Relaxed structures: SrCaHfZrO6

In SrCaHfZrO6, every Hf atom was replaced by Ti, Nb or Sn. Each began in the structure of SrCaHfZrO6, and the atoms and the lattice relaxed within its symmetry.

SrCaTiZrO6 (F-43m), unstable to distortion according to a learned potential, relaxed in r2SCAN (VASP):
{"group": "F-43m", "cell": {"a": 8.014}, "sites": [["Ca", "4d", 0.25, 0.25, 0.75], ["O", "24f", 0, 0, 0.2427], ["Sr", "4c", 0.25, 0.25, 0.25], ["Ti", "4a", 0, 0, 0], ["Zr", "4b", 0, 0, 0.5]]}

SrCaNbZrO6 (F-43m), unstable to distortion according to a learned potential, relaxed in r2SCAN (VASP):
{"group": "F-43m", "cell": {"a": 8.149}, "sites": [["Ca", "4d", 0.25, 0.25, 0.75], ["Nb", "4a", 0, 0, 0], ["O", "24f", 0, 0, 0.2455], ["Sr", "4c", 0.25, 0.25, 0.25], ["Zr", "4b", 0, 0, 0.5]]}

SrCaNbZrO6 (F-43m), unstable to distortion according to a learned potential, relaxed in PBEsol (VASP):
{"group": "F-43m", "cell": {"a": 8.115}, "sites": [["Ca", "4d", 0.25, 0.25, 0.75], ["Nb", "4a", 0, 0, 0], ["O", "24f", 0, 0, 0.2454], ["Sr", "4c", 0.25, 0.25, 0.25], ["Zr", "4b", 0, 0, 0.5]]}

SrCaTiZrO6 (F-43m), held on the lattice of SrCaHfZrO6, relaxed in r2SCAN (VASP):
{"group": "F-43m", "cell": {"a": 8.221}, "sites": [["Ca", "4d", 0.25, 0.25, 0.75], ["O", "24f", 0, 0, 0.2429], ["Sr", "4c", 0.25, 0.25, 0.25], ["Ti", "4a", 0, 0, 0], ["Zr", "4b", 0, 0, 0.5]]}

SrCaTiZrO6 (F-43m), held on the lattice of SrCaHfZrO6, relaxed in PBEsol (VASP):
{"group": "F-43m", "cell": {"a": 8.197}, "sites": [["Ca", "4d", 0.25, 0.25, 0.75], ["O", "24f", 0, 0, 0.2429], ["Sr", "4c", 0.25, 0.25, 0.25], ["Ti", "4a", 0, 0, 0], ["Zr", "4b", 0, 0, 0.5]]}
